Mn2CoPb (F-43m)

This crystal was modelled from Mn2CoGe (F-43m) by replacing Ge by Pb.

How was it computed?
Structure relaxed by r2SCAN in the program VASP. Also run on that structure: rev-vdW-DF2+SOC (VASP). Relaxed separately: PBEsol (VASP) and the machine-learned potential PET-OMat-S.

Computing times, on virtual CPUs of a shared Intel Xeon server
Method | k-points | One run
r2SCAN (VASP) | 11×11×11 | not given
PBEsol (VASP) | 11×11×11 | not given
rev-vdW-DF2+SOC (VASP) | 11×11×11 | not given
rSCAN (VASP) | 11×11×11 | not given
r2SCAN-L (VASP) | 11×11×11 | not given
RPA@PBEsol (VASP) | n/a | not given
PET-OMat-S | n/a | under 1 s on 1 CPU
PBEsol+DMFT (w2dynamics) | 16×16×16 | 12 min on 8 CPUs
One run is the wall time to compute the 4-atom cell from scratch, at fixed geometry with those k-points, plus any analysis of its bands, orbitals and charges, which differs between methods. The RPA's time for a cell covers about twenty starts of its program, on the primitive cell and several k-meshes, which count as one run. DMFT's k-points and times are for primitive cells, which can have fewer atoms, and one run covers its bands and all the iterations of its loop.

A machine-learned potential finds that this structure, once disturbed, distorts and gains at least 35 meV per atom. r2SCAN: This metal's shear constants change too much with the k-mesh or smearing to give. r2SCAN tends to overstate a metal's moments. The formation energy's elemental references include antiferromagnetic fcc Mn. The density of states is a broadened average over interpolated bands, and can be 20% or more from the value at the Fermi level itself. The spins were started parallel, and another order may lie lower.

Where are the atoms?
The crystal is cubic (F-43m). Its primitive cell in fractional coordinates:
a, b, c = 4.467, 4.467, 4.467 Å; α, β, γ = 60°, 60°, 60°
Mn 0 0 0
Mn 0.75 0.75 0.75
Co 0.5 0.5 0.5
Pb 0.25 0.25 0.25

What does the calculation predict?
Property | r2SCAN | PBEsol | rev-vdW-DF2+SOC | PET-OMat-S
Formation energy (eV/atom) | 0.222 | 0.455 | n/a | 0.400
Spin moment per atom (μB) | 2.25 | 1.79 | 2.02 | n/a
Volume per atom (Å³) | 15.76 | 14.31 | n/a | 15.15
Bulk modulus (GPa) | 120 | n/a | n/a | n/a
Density of states at E_F (states/eV per atom) | 0.21 | 1.33 | 1.21 | n/a
Highest phonon at Γ (cm⁻¹) | n/a | 235 | n/a | 207

It has no band gap in r2SCAN. Dynamical mean-field theory (PBEsol+DMFT in w2dynamics; U = 7.3 eV and J = 0.88 eV on Co d; U = 6 eV and J = 0.76 eV on Mn d) describes the paramagnet at 600 K. Such results depend on U and J. The paramagnet is a bad metal, in which d electrons of Mn scatter too strongly to form quasiparticles, so it has no mass enhancement. It has unscreened d moments of up to 3.7 μB.

What is known of its stability?
At 0 K, PBEsol finds almost no stiffness against one strain. In r2SCAN it is unstable against its elements. The RPA's numerical error is about 5 meV per atom in a crystal with a clear gap and 15 in one without (40 in a magnetic metal), or at times three times that, so it doesn't resolve smaller differences. Its formation energies count from magnetic elements whose own energies can be 0.1 to 0.2 eV per atom off. In RPA@PBEsol (VASP), at the r2SCAN geometry and so with some strain energy, this crystal's formation energy from the elements is 0.249 eV/atom.